Relaxed structures: Sn4S2TeSe

Hydrostatic pressure was applied to Sn4S2TeSe. The atoms and the lattice relaxed at each pressure.

Sn4S2TeSe (Pm), at 1.5 GPa, relaxed in PBEsol:
{"group": "Pm", "cell": {"a": 4.421, "b": 4.095, "c": 11.237, "beta": 90.64}, "sites": [["S", "1a", 0.2461, 0, 0.3466], ["S", "1a", 0.7714, 0, 0.8575], ["Se", "1b", 0.7487, 0.5, 0.1384], ["Sn", "1a", 0.1683, 0, 0.1185], ["Sn", "1a", 0.7842, 0, 0.6262], ["Sn", "1b", 0.3956, 0.5, 0.8967], ["Sn", "1b", 0.6304, 0.5, 0.3806], ["Te", "1b", 0.2554, 0.5, 0.6356]]}

Sn4S2TeSe (Pm), at 3 GPa, relaxed in PBEsol:
{"group": "Pm", "cell": {"a": 4.347, "b": 4.074, "c": 11.126, "beta": 90.62}, "sites": [["S", "1a", 0.2454, 0, 0.3486], ["S", "1a", 0.772, 0, 0.8579], ["Se", "1b", 0.7483, 0.5, 0.1377], ["Sn", "1a", 0.1764, 0, 0.1186], ["Sn", "1a", 0.7771, 0, 0.6246], ["Sn", "1b", 0.3868, 0.5, 0.8968], ["Sn", "1b", 0.641, 0.5, 0.3813], ["Te", "1b", 0.2531, 0.5, 0.6345]]}

Sn4S2TeSe (Pm), at 6 GPa, relaxed in PBEsol:
{"group": "Pm", "cell": {"a": 4.235, "b": 4.036, "c": 10.949, "beta": 90.56}, "sites": [["S", "1a", 0.2444, 0, 0.3516], ["S", "1a", 0.7722, 0, 0.8589], ["Se", "1b", 0.7477, 0.5, 0.1364], ["Sn", "1a", 0.1902, 0, 0.1189], ["Sn", "1a", 0.7659, 0, 0.6229], ["Sn", "1b", 0.3702, 0.5, 0.8965], ["Sn", "1b", 0.6604, 0.5, 0.382], ["Te", "1b", 0.2491, 0.5, 0.6328]]}
